Relaxed structures from a DFT study of Ir on Zr's site in ZrO2 (Pca21)

They can include metastable forms and reference structures, such as a clean host or a free molecule. Learned potentials proposed many of the starting structures, and made any amorphous part.

A periodic cell (IrO64Zr31, charge -1), relaxed in r2SCAN:
96
Lattice="10.5722 0 0 5.2861 -10.1442 0 5.2861 0 -10.1948" pbc="T T T"
Zr 18.719 -6.318 -10.187
Ir 11.038 -8.886 -9.942
O 20.004 -9.926 -8.996
O 14.64 -9.954 -8.947
O 11.99 -5.268 -8.904
O 17.291 -5.272 -8.925
O 9.354 -4.852 -8.906
O 14.638 -4.868 -8.911
O 6.731 -0.22 -8.889
O 12.016 -0.173 -8.93
O 16.563 -7.958 -8.366
O 13.909 -7.25 -8.376
O 5.994 -2.888 -8.377
O 11.293 -2.873 -8.391
O 8.631 -2.178 -8.388
O 8.617 -7.214 -8.323
O 13.92 -2.161 -8.339
O 11.201 -7.973 -8.112
Zr 18.374 -8.955 -7.686
Zr 15.705 -6.253 -7.657
Zr 7.756 -3.884 -7.661
Zr 5.118 -1.171 -7.681
Zr 10.413 -1.175 -7.678
Zr 13.056 -8.939 -7.636
Zr 10.386 -6.199 -7.607
Zr 13.052 -3.878 -7.639
O 9.157 -9.952 -6.4
O 14.444 -9.955 -6.406
O 6.494 -5.262 -6.367
O 9.127 -4.874 -6.353
O 14.43 -4.882 -6.361
O 6.512 -0.198 -6.371
O 11.804 -0.195 -6.393
O 11.787 -5.239 -6.349
O 9.869 -2.188 -5.866
O 7.243 -7.969 -5.836
O 12.54 -7.97 -5.767
O 15.156 -7.266 -5.839
O 7.214 -2.887 -5.831
O 12.506 -2.878 -5.819
O 4.578 -2.186 -5.817
O 9.871 -7.227 -5.75
Zr 10.74 -8.955 -5.118
Zr 16.029 -8.971 -5.138
Zr 8.077 -6.268 -5.082
Zr 13.398 -6.255 -5.077
Zr 5.444 -3.89 -5.087
Zr 10.726 -3.861 -5.069
Zr 8.094 -1.184 -5.125
Zr 13.381 -1.177 -5.117
O 14.643 -9.951 -3.876
O 9.343 -9.95 -3.845
O 6.722 -5.251 -3.812
O 12.007 -5.261 -3.817
O 9.364 -4.902 -3.817
O 14.655 -4.902 -3.8
O 6.703 -0.207 -3.828
O 11.985 -0.207 -3.831
O 8.654 -2.231 -3.354
O 11.254 -7.968 -3.27
O 5.997 -7.948 -3.332
O 5.991 -2.881 -3.272
O 11.277 -2.89 -3.259
O 3.343 -2.196 -3.286
O 8.61 -7.253 -3.229
O 13.921 -7.264 -3.247
Zr 7.721 -8.97 -2.559
Zr 13.042 -8.984 -2.559
Zr 10.414 -6.263 -2.555
Zr 7.775 -3.88 -2.564
Zr 5.109 -1.177 -2.571
Zr 5.137 -6.32 -2.493
Zr 13.058 -3.902 -2.548
Zr 10.382 -1.151 -2.524
O 8.947 -0.018 -1.428
O 9.098 -9.972 -1.295
O 11.803 -5.27 -1.279
O 6.519 -5.247 -1.267
O 3.869 -4.924 -1.255
O 9.156 -4.877 -1.275
O 6.404 -0.174 -1.268
O 1.136 -0.115 -1.276
O 12.521 -7.978 -0.715
O 7.287 -7.931 -0.721
O 4.657 -7.309 -0.667
O 9.883 -7.239 -0.714
O 1.935 -2.875 -0.742
O 7.213 -2.875 -0.744
O 4.556 -2.208 -0.74
O 9.865 -2.23 -0.722
Zr 10.719 -8.948 -0.011
Zr 8.098 -6.221 -0.01
Zr 5.448 -3.887 -0.015
Zr 10.748 -3.903 -0.019
Zr 2.793 -1.179 -0.03
Zr 8.092 -1.178 -0.019

A periodic cell (IrO64Zr31, charge +1, atomic moments summing to 1.9 μB), relaxed in r2SCAN:
96
Lattice="10.5722 0 0 5.2861 -10.1442 0 5.2861 0 -10.1948" pbc="T T T"
Zr 16.007 -8.951 -10.191
Zr 13.411 -6.2 -10.17
Zr 8.121 -1.228 -10.19
Zr 18.616 -6.279 -10.14
Ir 10.991 -8.879 -10.003
O 20.037 -9.898 -9.056
O 14.678 -9.96 -8.917
O 11.999 -5.258 -8.89
O 17.288 -5.241 -8.907
O 9.353 -4.859 -8.902
O 14.645 -4.864 -8.908
O 12.044 -0.151 -8.912
O 6.755 -0.099 -8.943
O 16.585 -7.919 -8.385
O 13.933 -7.241 -8.353
O 11.303 -2.86 -8.417
O 6.026 -2.835 -8.403
O 8.646 -2.163 -8.376
O 13.935 -2.142 -8.353
O 8.637 -7.215 -8.334
O 11.24 -7.962 -8.246
Zr 18.363 -8.929 -7.658
Zr 5.125 -1.158 -7.682
Zr 10.452 -1.177 -7.65
Zr 13.128 -8.929 -7.594
Zr 10.393 -6.19 -7.596
Zr 15.707 -6.242 -7.627
Zr 7.769 -3.867 -7.637
Zr 13.054 -3.857 -7.631
O 14.463 -9.95 -6.378
O 9.161 -9.946 -6.415
O 6.5 -5.243 -6.361
O 9.138 -4.876 -6.353
O 14.426 -4.877 -6.357
O 6.53 -0.186 -6.398
O 11.807 -0.175 -6.361
O 11.786 -5.228 -6.339
O 9.867 -2.192 -5.862
O 7.227 -7.952 -5.828
O 12.519 -7.948 -5.807
O 15.152 -7.262 -5.816
O 9.863 -7.246 -5.792
O 7.212 -2.878 -5.831
O 12.495 -2.86 -5.832
O 4.578 -2.171 -5.848
Zr 10.737 -8.965 -5.118
Zr 16.029 -8.963 -5.095
Zr 8.088 -6.261 -5.086
Zr 13.379 -6.242 -5.08
Zr 5.439 -3.861 -5.105
Zr 10.726 -3.857 -5.057
Zr 8.099 -1.183 -5.119
Zr 13.38 -1.172 -5.114
O 14.636 -9.959 -3.863
O 9.34 -9.949 -3.841
O 6.695 -5.266 -3.814
O 12.01 -5.261 -3.8
O 9.355 -4.913 -3.815
O 14.648 -4.885 -3.813
O 6.696 -0.211 -3.838
O 11.996 -0.21 -3.791
O 8.657 -2.247 -3.352
O 6.007 -7.953 -3.275
O 11.258 -7.96 -3.291
O 5.995 -2.893 -3.275
O 3.352 -2.212 -3.306
O 8.61 -7.263 -3.24
O 13.948 -7.269 -3.249
O 11.286 -2.896 -3.25
Zr 7.754 -8.974 -2.561
Zr 13.033 -8.979 -2.571
Zr 5.146 -6.257 -2.598
Zr 10.412 -6.267 -2.553
Zr 7.773 -3.892 -2.568
Zr 5.105 -1.191 -2.572
Zr 13.057 -3.901 -2.541
Zr 10.355 -1.169 -2.533
O 8.921 -0.03 -1.432
O 9.073 -10.009 -1.279
O 11.781 -5.264 -1.254
O 9.149 -4.88 -1.269
O 6.388 -0.179 -1.259
O 6.504 -5.338 -1.249
O 3.871 -5.039 -1.25
O 1.063 -0.056 -1.24
O 1.928 -2.868 -0.752
O 7.205 -2.913 -0.757
O 4.546 -2.26 -0.761
O 12.526 -7.956 -0.73
O 9.844 -7.268 -0.729
O 9.846 -2.226 -0.734
O 7.28 -8.002 -0.612
O 4.665 -7.538 -0.619
Zr 5.457 -3.92 -0.008
Zr 10.731 -3.878 -0.016
Zr 8.057 -1.2 -0.026

A periodic cell (IrO64Zr31, charge +3, atomic moments summing to 1.8 μB), relaxed in r2SCAN:
96
Lattice="10.5722 0 0 5.2861 -10.1442 0 5.2861 0 -10.1948" pbc="T T T"
Ir 10.802 -8.998 -10.165
Zr 16.036 -8.971 -10.189
Zr 13.399 -6.23 -10.175
Zr 8.163 -1.243 -10.177
Zr 18.583 -6.24 -10.13
O 20.019 -9.893 -8.997
O 6.685 -0.129 -8.99
O 14.682 -9.971 -8.904
O 11.976 -5.284 -8.897
O 17.261 -5.231 -8.906
O 9.337 -4.867 -8.908
O 14.619 -4.884 -8.921
O 12.053 -0.154 -8.892
O 11.225 -8.007 -8.564
O 16.563 -7.912 -8.405
O 13.889 -7.272 -8.382
O 6.002 -2.858 -8.39
O 11.278 -2.878 -8.392
O 8.628 -2.152 -8.352
O 13.922 -2.138 -8.375
O 8.63 -7.231 -8.339
Zr 13.121 -8.981 -7.627
Zr 18.312 -8.907 -7.601
Zr 10.379 -6.202 -7.624
Zr 15.679 -6.245 -7.626
Zr 7.758 -3.868 -7.632
Zr 13.04 -3.87 -7.642
Zr 5.124 -1.205 -7.631
Zr 10.453 -1.189 -7.61
O 9.139 -9.959 -6.408
O 6.496 -5.248 -6.368
O 11.779 -5.236 -6.362
O 9.155 -4.883 -6.376
O 14.415 -4.882 -6.365
O 6.518 -0.18 -6.411
O 14.432 -9.951 -6.348
O 11.776 -0.16 -6.319
O 12.459 -7.913 -5.928
O 9.844 -7.274 -5.859
O 7.192 -7.937 -5.807
O 15.126 -7.272 -5.825
O 7.216 -2.881 -5.82
O 12.493 -2.854 -5.849
O 4.575 -2.178 -5.833
O 9.86 -2.185 -5.808
Zr 10.732 -8.962 -5.124
Zr 16.005 -8.944 -5.054
Zr 8.093 -6.246 -5.107
Zr 13.36 -6.249 -5.11
Zr 5.439 -3.873 -5.102
Zr 10.741 -3.877 -5.086
Zr 8.086 -1.189 -5.096
Zr 13.373 -1.181 -5.094
O 14.629 -9.972 -3.788
O 9.356 -9.947 -3.832
O 6.7 -5.268 -3.819
O 12.011 -5.259 -3.807
O 9.351 -4.887 -3.819
O 14.643 -4.882 -3.823
O 6.701 -0.18 -3.84
O 12.011 -0.205 -3.74
O 11.315 -7.935 -3.316
O 8.646 -7.264 -3.282
O 13.971 -7.279 -3.277
O 6.014 -2.891 -3.27
O 11.304 -2.893 -3.271
O 3.374 -2.21 -3.294
O 8.642 -2.188 -3.252
O 6.023 -7.953 -3.246
Zr 7.809 -8.946 -2.571
Zr 13.039 -8.938 -2.573
Zr 5.156 -6.229 -2.626
Zr 10.418 -6.248 -2.555
Zr 5.129 -1.195 -2.571
Zr 10.396 -1.224 -2.567
Zr 7.772 -3.896 -2.549
Zr 13.072 -3.903 -2.544
O 9.136 -10.001 -1.27
O 6.511 -5.337 -1.256
O 11.773 -5.252 -1.251
O 3.871 -5.039 -1.256
O 9.154 -4.889 -1.265
O 6.551 -0.2 -1.273
O 14.554 -9.868 -1.218
O 1.14 -0.12 -1.192
O 12.522 -7.931 -0.751
O 9.799 -7.316 -0.758
O 1.925 -2.856 -0.753
O 4.578 -2.248 -0.754
O 7.146 -8.043 -0.663
O 7.232 -2.92 -0.708
O 9.851 -2.171 -0.736
O 4.619 -7.481 -0.583
Zr 5.46 -3.922 -0.001
Zr 10.72 -3.874 -0.012
Zr 8.087 -1.206 -0.004

A periodic cell (IrO64Zr31, charge -3), relaxed in r2SCAN:
96
Lattice="10.5722 0 0 5.2861 -10.1442 0 5.2861 0 -10.1948" pbc="T T T"
Zr 18.669 -6.248 -10.187
Zr 16.024 -3.868 -10.176
Zr 8.09 -1.168 -10.167
Zr 13.387 -1.184 -10.17
O 14.644 -9.975 -8.95
O 11.935 -0.232 -8.959
O 19.82 -10.032 -8.908
O 11.967 -5.3 -8.9
O 17.26 -5.277 -8.891
O 9.325 -4.866 -8.906
O 14.623 -4.903 -8.914
O 6.779 -0.29 -8.82
O 16.553 -7.976 -8.412
O 13.895 -7.281 -8.4
O 8.614 -7.237 -8.362
O 5.977 -2.9 -8.352
O 11.277 -2.913 -8.358
O 13.932 -2.261 -8.383
O 8.66 -2.235 -8.336
O 11.249 -7.998 -7.868
Zr 18.379 -9.003 -7.761
Zr 12.989 -8.975 -7.66
Zr 15.684 -6.281 -7.669
Zr 10.394 -1.199 -7.678
Zr 5.133 -1.104 -7.724
Zr 10.354 -6.286 -7.583
Zr 7.748 -3.911 -7.62
Zr 13.038 -3.912 -7.64
O 14.441 -9.98 -6.419
O 9.169 -9.933 -6.382
O 14.417 -4.885 -6.366
O 11.826 -0.222 -6.426
O 6.447 -5.268 -6.34
O 11.774 -5.275 -6.327
O 9.088 -4.908 -6.323
O 6.505 -0.217 -6.33
O 17.825 -7.966 -5.993
O 15.122 -7.282 -5.901
O 7.221 -2.876 -5.81
O 12.511 -2.891 -5.811
O 4.572 -2.176 -5.828
O 9.874 -2.193 -5.815
O 9.837 -7.207 -5.672
O 12.596 -8.027 -5.617
Zr 16.062 -8.959 -5.207
Zr 10.749 -8.934 -5.127
Zr 13.397 -6.252 -5.078
Zr 5.44 -3.867 -5.081
Zr 10.72 -3.888 -5.068
Zr 8.09 -1.162 -5.119
Zr 13.4 -1.176 -5.127
Zr 7.988 -6.346 -5.006
O 14.645 -9.9 -3.884
O 11.97 -0.132 -3.88
O 9.35 -9.95 -3.849
O 12.017 -5.252 -3.791
O 6.763 -5.127 -3.802
O 9.377 -4.872 -3.78
O 14.671 -4.9 -3.811
O 6.71 -0.186 -3.817
O 6.218 -7.668 -3.711
O 13.952 -7.235 -3.252
O 11.294 -2.857 -3.266
O 5.99 -2.832 -3.257
O 3.343 -2.18 -3.282
O 8.646 -2.164 -3.299
O 11.267 -7.962 -3.223
O 8.665 -7.251 -3.204
Zr 13.056 -8.943 -2.588
Zr 5.116 -1.143 -2.56
Zr 10.401 -1.111 -2.552
Zr 7.701 -8.953 -2.543
Zr 5.157 -6.356 -2.502
Zr 10.414 -6.246 -2.538
Zr 13.058 -3.869 -2.53
Zr 7.786 -3.84 -2.533
O 14.316 -10.022 -1.325
O 9.166 -9.911 -1.289
O 11.786 -5.259 -1.252
O 6.51 -5.248 -1.268
O 9.146 -4.869 -1.254
O 3.868 -4.848 -1.266
O 1.374 -0.414 -1.304
O 6.491 -0.186 -1.289
Ir 5.462 -8.903 -0.988
O 7.215 -7.908 -0.772
O 12.516 -7.955 -0.726
O 9.861 -7.236 -0.698
O 4.549 -7.146 -0.688
O 1.967 -2.942 -0.662
O 7.21 -2.896 -0.698
O 4.585 -2.177 -0.719
O 9.864 -2.201 -0.746
Zr 10.725 -8.965 -0.039
Zr 8.082 -6.241 0.001
Zr 5.427 -3.9 -0.007

A periodic cell (IrO64Zr31, charge -2, atomic moments summing to 0.9 μB), relaxed in r2SCAN:
96
Lattice="10.5722 0 0 5.2861 -10.1442 0 5.2861 0 -10.1948" pbc="T T T"
Ir 10.947 -8.688 -9.874
O 14.629 -9.959 -8.972
O 19.926 -9.852 -8.984
O 11.987 -0.187 -8.965
O 11.962 -5.291 -8.887
O 17.261 -5.27 -8.916
O 14.616 -4.871 -8.911
O 9.33 -4.845 -8.926
O 6.691 -0.153 -8.949
O 16.536 -7.965 -8.364
O 13.854 -7.25 -8.35
O 5.985 -2.871 -8.371
O 11.283 -2.888 -8.388
O 8.616 -2.167 -8.366
O 13.918 -2.146 -8.363
O 8.596 -7.191 -8.294
Zr 18.351 -8.96 -7.709
Zr 15.684 -6.25 -7.658
Zr 7.753 -3.883 -7.667
Zr 13.051 -3.882 -7.653
Zr 10.404 -1.179 -7.699
Zr 5.119 -1.122 -7.728
Zr 13.038 -8.972 -7.63
O 11.147 -8.121 -7.619
Zr 10.375 -6.25 -7.586
O 14.468 -9.967 -6.425
O 9.167 -9.946 -6.42
O 6.487 -5.264 -6.37
O 9.144 -4.885 -6.374
O 14.431 -4.875 -6.366
O 6.557 -0.282 -6.382
O 11.816 -0.197 -6.441
O 11.804 -5.27 -6.343
O 9.886 -2.196 -5.86
O 7.252 -7.971 -5.835
O 15.174 -7.246 -5.834
O 7.246 -2.925 -5.804
O 12.513 -2.888 -5.831
O 4.592 -2.184 -5.847
O 12.653 -8.057 -5.597
O 9.873 -7.158 -5.625
Zr 16.034 -8.976 -5.164
Zr 10.776 -8.925 -5.192
Zr 8.065 -6.264 -5.07
Zr 13.405 -6.253 -5.061
Zr 5.446 -3.877 -5.098
Zr 10.738 -3.881 -5.077
Zr 8.109 -1.197 -5.127
Zr 13.401 -1.177 -5.15
O 9.352 -9.943 -3.887
O 14.644 -9.947 -3.893
O 11.979 -0.183 -3.921
O 12.008 -5.258 -3.809
O 6.715 -5.249 -3.799
O 9.355 -4.882 -3.813
O 14.66 -4.902 -3.811
O 6.699 -0.208 -3.85
O 5.982 -7.965 -3.336
O 5.99 -2.873 -3.277
O 11.279 -2.889 -3.263
O 3.35 -2.192 -3.312
O 8.653 -2.221 -3.332
O 11.241 -7.984 -3.24
O 8.587 -7.242 -3.204
O 13.923 -7.235 -3.204
Zr 7.723 -9.013 -2.588
Zr 13.052 -8.98 -2.591
Zr 10.387 -6.281 -2.558
Zr 7.775 -3.874 -2.553
Zr 5.119 -1.153 -2.603
Zr 5.142 -6.312 -2.499
Zr 13.051 -3.882 -2.542
Zr 10.415 -1.138 -2.534
O 14.304 -10.113 -1.432
O 1.405 -0.394 -1.429
O 9.185 -9.917 -1.315
O 11.781 -5.287 -1.279
O 6.5 -5.233 -1.257
O 3.858 -4.893 -1.278
O 9.13 -4.886 -1.267
O 6.462 -0.187 -1.302
O 7.218 -7.934 -0.809
O 4.563 -2.191 -0.758
O 12.522 -7.98 -0.708
O 4.606 -7.208 -0.654
O 9.859 -7.236 -0.684
O 1.969 -2.958 -0.677
O 7.217 -2.866 -0.731
O 9.881 -2.214 -0.724
Zr 2.794 -1.16 -0.071
Zr 10.731 -8.958 -0.043
Zr 8.045 -6.272 -0.012
Zr 13.4 -6.277 -0.006
Zr 5.429 -3.884 -0.016
Zr 10.738 -3.906 -0.014
Zr 8.109 -1.151 -0.05

A periodic cell (IrO64Zr31, atomic moments summing to 0.9 μB), relaxed in r2SCAN:
96
Lattice="10.5722 0 0 5.2861 -10.1442 0 5.2861 0 -10.1948" pbc="T T T"
Zr 18.676 -6.312 -10.169
Zr 13.386 -6.218 -10.192
Zr 8.093 -1.2 -10.193
Ir 10.967 -8.88 -10.003
O 20.003 -9.912 -9.017
O 14.657 -9.958 -8.923
O 12 -5.256 -8.9
O 17.296 -5.262 -8.918
O 9.358 -4.859 -8.9
O 14.646 -4.866 -8.907
O 12.021 -0.168 -8.917
O 6.724 -0.142 -8.915
O 16.578 -7.94 -8.377
O 13.93 -7.254 -8.375
O 6.013 -2.86 -8.392
O 11.298 -2.867 -8.395
O 8.634 -2.169 -8.377
O 11.253 -7.949 -8.273
O 8.638 -7.225 -8.334
O 13.928 -2.153 -8.344
Zr 18.367 -8.947 -7.672
Zr 5.122 -1.164 -7.68
Zr 10.433 -1.179 -7.658
Zr 13.105 -8.941 -7.615
Zr 10.396 -6.197 -7.609
Zr 15.707 -6.248 -7.645
Zr 7.762 -3.883 -7.648
Zr 13.058 -3.87 -7.632
O 9.157 -9.954 -6.403
O 14.452 -9.958 -6.384
O 6.497 -5.255 -6.364
O 9.136 -4.88 -6.355
O 14.429 -4.885 -6.355
O 6.522 -0.19 -6.385
O 11.806 -0.189 -6.369
O 11.786 -5.236 -6.346
O 9.869 -2.193 -5.858
O 7.234 -7.96 -5.835
O 12.519 -7.951 -5.815
O 15.148 -7.275 -5.836
O 9.868 -7.25 -5.798
O 7.215 -2.887 -5.829
O 12.504 -2.872 -5.82
O 4.579 -2.182 -5.828
Zr 10.736 -8.965 -5.115
Zr 16.031 -8.969 -5.112
Zr 8.085 -6.265 -5.089
Zr 13.391 -6.253 -5.076
Zr 5.441 -3.879 -5.091
Zr 10.729 -3.863 -5.064
Zr 8.096 -1.19 -5.116
Zr 13.384 -1.178 -5.108
O 14.643 -9.959 -3.863
O 9.347 -9.953 -3.837
O 6.714 -5.262 -3.812
O 12.012 -5.26 -3.811
O 9.363 -4.908 -3.816
O 14.659 -4.903 -3.798
O 6.704 -0.206 -3.831
O 11.996 -0.211 -3.791
O 6.003 -7.95 -3.315
O 11.261 -7.959 -3.292
O 8.62 -7.262 -3.251
O 13.936 -7.272 -3.252
O 5.996 -2.884 -3.275
O 11.282 -2.895 -3.252
O 3.35 -2.209 -3.291
O 8.657 -2.233 -3.341
Zr 7.739 -8.957 -2.551
Zr 13.037 -8.98 -2.564
Zr 10.417 -6.263 -2.554
Zr 7.772 -3.889 -2.562
Zr 5.106 -1.187 -2.566
Zr 5.152 -6.295 -2.531
Zr 13.062 -3.906 -2.543
Zr 10.367 -1.167 -2.526
O 8.941 -0.013 -1.419
O 9.078 -9.991 -1.28
O 6.509 -5.261 -1.264
O 11.793 -5.266 -1.266
O 9.15 -4.882 -1.271
O 6.397 -0.173 -1.264
O 3.868 -4.976 -1.246
O 1.09 -0.068 -1.23
O 1.929 -2.863 -0.751
O 7.207 -2.883 -0.75
O 12.506 -7.966 -0.728
O 7.244 -7.93 -0.706
O 4.653 -7.406 -0.668
O 9.853 -7.261 -0.733
O 4.55 -2.226 -0.742
O 9.855 -2.227 -0.724
Zr 10.713 -8.949 -0.002
Zr 5.452 -3.896 -0.008
Zr 10.74 -3.894 -0.014
Zr 8.071 -1.187 -0.015

A periodic cell (IrO64Zr31, charge +2, atomic moments summing to 2.8 μB), relaxed in r2SCAN:
96
Lattice="10.5722 0 0 5.2861 -10.1442 0 5.2861 0 -10.1948" pbc="T T T"
Zr 16.008 -8.948 -10.183
Zr 13.424 -6.183 -10.166
Zr 8.147 -1.257 -10.16
Zr 18.604 -6.282 -10.137
Ir 11 -8.896 -9.994
O 20.111 -9.893 -9.104
O 14.714 -9.973 -8.9
O 11.995 -5.256 -8.884
O 17.286 -5.244 -8.904
O 9.346 -4.851 -8.9
O 14.642 -4.861 -8.908
O 6.793 -0.09 -8.933
O 12.077 -0.135 -8.898
O 11.261 -7.924 -8.357
O 16.585 -7.902 -8.388
O 13.926 -7.247 -8.366
O 11.315 -2.854 -8.433
O 6.038 -2.836 -8.412
O 8.664 -2.168 -8.358
O 13.947 -2.13 -8.359
O 8.665 -7.231 -8.345
Zr 5.143 -1.183 -7.664
Zr 13.171 -8.941 -7.574
Zr 18.337 -8.902 -7.626
Zr 15.701 -6.233 -7.618
Zr 10.386 -6.147 -7.588
Zr 7.764 -3.869 -7.634
Zr 13.058 -3.845 -7.627
Zr 10.476 -1.186 -7.63
O 14.469 -9.959 -6.363
O 9.163 -9.941 -6.441
O 6.499 -5.241 -6.359
O 9.139 -4.871 -6.354
O 14.423 -4.875 -6.353
O 6.533 -0.17 -6.401
O 11.784 -5.214 -6.334
O 11.802 -0.161 -6.339
O 4.579 -2.165 -5.85
O 9.866 -2.193 -5.85
O 7.212 -7.941 -5.821
O 12.503 -7.934 -5.838
O 9.856 -7.255 -5.827
O 15.139 -7.272 -5.827
O 7.202 -2.872 -5.838
O 12.489 -2.842 -5.845
Zr 10.735 -8.961 -5.12
Zr 16.018 -8.958 -5.071
Zr 8.089 -6.256 -5.087
Zr 13.373 -6.242 -5.079
Zr 5.434 -3.863 -5.098
Zr 8.091 -1.189 -5.113
Zr 13.377 -1.164 -5.113
Zr 10.73 -3.85 -5.044
O 14.626 -9.964 -3.858
O 9.333 -9.943 -3.844
O 6.69 -5.272 -3.817
O 12.013 -5.258 -3.796
O 9.354 -4.919 -3.817
O 14.645 -4.887 -3.811
O 6.686 -0.214 -3.837
O 11.995 -0.212 -3.767
O 8.655 -2.256 -3.353
O 6.013 -7.956 -3.258
O 11.259 -7.953 -3.307
O 8.614 -7.27 -3.255
O 13.952 -7.28 -3.26
O 5.996 -2.895 -3.274
O 3.354 -2.217 -3.318
O 11.287 -2.897 -3.244
Zr 7.766 -8.968 -2.564
Zr 13.024 -8.983 -2.572
Zr 5.14 -6.258 -2.603
Zr 10.419 -6.266 -2.552
Zr 7.769 -3.904 -2.573
Zr 5.097 -1.196 -2.574
Zr 13.061 -3.899 -2.538
Zr 10.331 -1.182 -2.539
O 8.892 -0.045 -1.433
O 9.043 -10.022 -1.268
O 11.782 -5.264 -1.251
O 9.157 -4.874 -1.271
O 6.366 -0.183 -1.251
O 6.511 -5.354 -1.248
O 3.873 -5.057 -1.245
O 0.987 -0.019 -1.214
O 1.924 -2.86 -0.753
O 7.205 -2.926 -0.761
O 4.547 -2.275 -0.765
O 12.519 -7.95 -0.74
O 9.827 -7.278 -0.741
O 9.843 -2.221 -0.732
O 7.265 -8.005 -0.592
O 4.663 -7.572 -0.632
Zr 5.459 -3.933 -0.012
Zr 10.733 -3.878 -0.022
Zr 8.037 -1.22 -0.031

A periodic cell (IrO64Zr31, charge +3, atomic moments summing to 1.8 μB), relaxed in r2SCAN:
96
Lattice="10.5722 0 0 5.2861 -10.1442 0 5.2861 0 -10.1948" pbc="T T T"
Zr 16.015 -8.958 -10.179
Zr 13.444 -6.196 -10.172
Zr 18.567 -6.279 -10.138
Zr 8.194 -1.311 -10.135
Ir 11.004 -8.923 -10.035
O 20.136 -9.911 -9.137
O 6.817 -0.101 -8.952
O 14.749 -10.007 -8.891
O 11.999 -5.29 -8.886
O 17.284 -5.251 -8.901
O 9.35 -4.875 -8.906
O 14.648 -4.875 -8.91
O 12.108 -0.142 -8.885
O 11.343 -2.868 -8.458
O 11.28 -7.989 -8.424
O 16.61 -7.899 -8.402
O 8.703 -7.268 -8.388
O 13.944 -7.281 -8.391
O 6.065 -2.838 -8.427
O 13.97 -2.148 -8.377
O 8.7 -2.197 -8.349
Zr 5.154 -1.211 -7.666
Zr 13.207 -8.97 -7.577
Zr 18.334 -8.905 -7.609
Zr 10.393 -6.157 -7.588
Zr 15.702 -6.247 -7.616
Zr 7.771 -3.886 -7.633
Zr 13.07 -3.859 -7.631
Zr 10.511 -1.215 -7.616
O 9.177 -9.954 -6.458
O 14.487 -9.978 -6.36
O 6.509 -5.255 -6.364
O 9.159 -4.891 -6.366
O 14.43 -4.893 -6.357
O 6.551 -0.184 -6.417
O 11.791 -5.227 -6.339
O 11.813 -0.167 -6.32
O 12.496 -7.939 -5.878
O 9.853 -7.284 -5.866
O 12.493 -2.841 -5.867
O 4.586 -2.178 -5.862
O 7.211 -7.947 -5.818
O 15.139 -7.295 -5.832
O 7.213 -2.89 -5.847
O 9.876 -2.206 -5.845
Zr 10.747 -8.978 -5.13
Zr 16.021 -8.971 -5.056
Zr 8.103 -6.265 -5.094
Zr 13.373 -6.259 -5.086
Zr 5.44 -3.868 -5.106
Zr 8.093 -1.205 -5.12
Zr 13.386 -1.18 -5.106
Zr 10.745 -3.862 -5.048
O 14.627 -9.981 -3.858
O 9.34 -9.952 -3.848
O 6.696 -5.287 -3.826
O 12.024 -5.271 -3.796
O 9.363 -4.934 -3.825
O 14.649 -4.891 -3.821
O 6.69 -0.23 -3.842
O 11.996 -0.23 -3.734
O 8.671 -2.279 -3.366
O 11.274 -7.956 -3.338
O 8.628 -7.284 -3.277
O 13.971 -7.301 -3.27
O 6.012 -2.906 -3.285
O 3.368 -2.237 -3.334
O 6.018 -7.971 -3.234
O 11.299 -2.916 -3.249
Zr 7.794 -8.973 -2.576
Zr 13.017 -8.994 -2.577
Zr 10.431 -6.278 -2.559
Zr 5.148 -6.244 -2.64
Zr 7.776 -3.923 -2.578
Zr 5.104 -1.214 -2.583
Zr 10.305 -1.224 -2.55
Zr 13.069 -3.908 -2.54
O 8.877 -0.073 -1.447
O 9.019 -10.05 -1.258
O 6.516 -5.384 -1.255
O 11.781 -5.267 -1.251
O 9.165 -4.887 -1.276
O 6.247 -10.135 -1.185
O 3.88 -5.11 -1.249
O 6.351 -0.197 -1.244
O 12.517 -7.954 -0.76
O 9.825 -7.307 -0.766
O 1.927 -2.862 -0.763
O 7.211 -2.948 -0.774
O 4.554 -2.316 -0.786
O 9.854 -2.225 -0.737
O 7.254 -8.007 -0.613
O 4.635 -7.685 -0.614
Zr 5.472 -3.962 -0.016
Zr 10.735 -3.883 -0.026
Zr 8.03 -1.242 -0.039
